Cubic Dy6Co6P17 from first principles

The starting structure is that of La6Ni6P17 (I-43m), with La replaced by Dy, and Ni replaced by Co.

Method
VASP relaxed the atoms and the lattice in PBE, with PBE PAW potentials (P, Co, Dy_3), a 520 eV cutoff, Gaussian smearing of 0.1 eV and 4×4×4 k-points along the computed cell's own vectors. The spins are collinear and spin–orbit coupling is left out, so no moment has an orbital part. An atom's moment is the part within a sphere round it, so the atoms' moments needn't add up to the cell's.

Computing times, on virtual CPUs of a shared Intel Xeon server
Method | k-points | Work | Runs | Total CPU time
PBE (VASP) | 4×4×4 | 1 cell of 29 atoms, relaxed | 4 | 3.9 h
A total includes any relaxation, mostly from another method's geometry, and further runs for band edges, spin states, other properties or references, whose cells and meshes can differ.

The 4f electrons of Dy are frozen in the core, as in Dy³⁺, so no computed moment includes theirs. By Hund's rules the free ion has 10 μB, from spin and orbit together, and a crystal's field can lower that. The PBE formation energy is against the pure elements, each relaxed by the same method, and has no fitted corrections. In a test on known compounds, such values lay typically 0.05 eV per atom from measured enthalpies, and over 0.18 in one case of ten. It doesn't show whether the crystal is stable against other compounds.

Structure
The crystal is cubic, I-43m (No. 217), with a = 9.916 Å. These and the sites are of the conventional cell, and the computed one has 29 atoms.

Element | Site | Position | Spin moment in PBE, without the 4f electrons of Dy (μB)
P | 2a | 0, 0, 0 | 0.00
P | 8c | 0.2930, 0.2930, 0.2930 | 0.00
P | 24g | 0.0692, 0.2994, 0.2994 | 0.00
Co | 12d | 0, 1/4, 1/2 | 0.00
Dy | 12e | 0, 0, 0.2878 | 0.00

Results
Property | Method and value
Net spin moment of the 29-atom cell, without the 4f electrons of Dy | PBE gives 0.00 μB
Formation energy | PBE gives −0.801 eV/atom
Volume | PBE gives 16.81 Å³ per atom

In PBE the state given has no atom with a moment of 0.1 μB or more, and no gap or one of under 0.1 eV. Its spins started with sizes of 2.5 μB on Co. The crystal was first relaxed from a start with parallel spins, and two other patterns of signs were then tried at that geometry. Both ended with much the same moments as the first. An order that wasn't tried may lie lower. The relaxation kept the symmetry of the atoms and their starting spins. Any distortions of under 0.02 Å were then averaged out.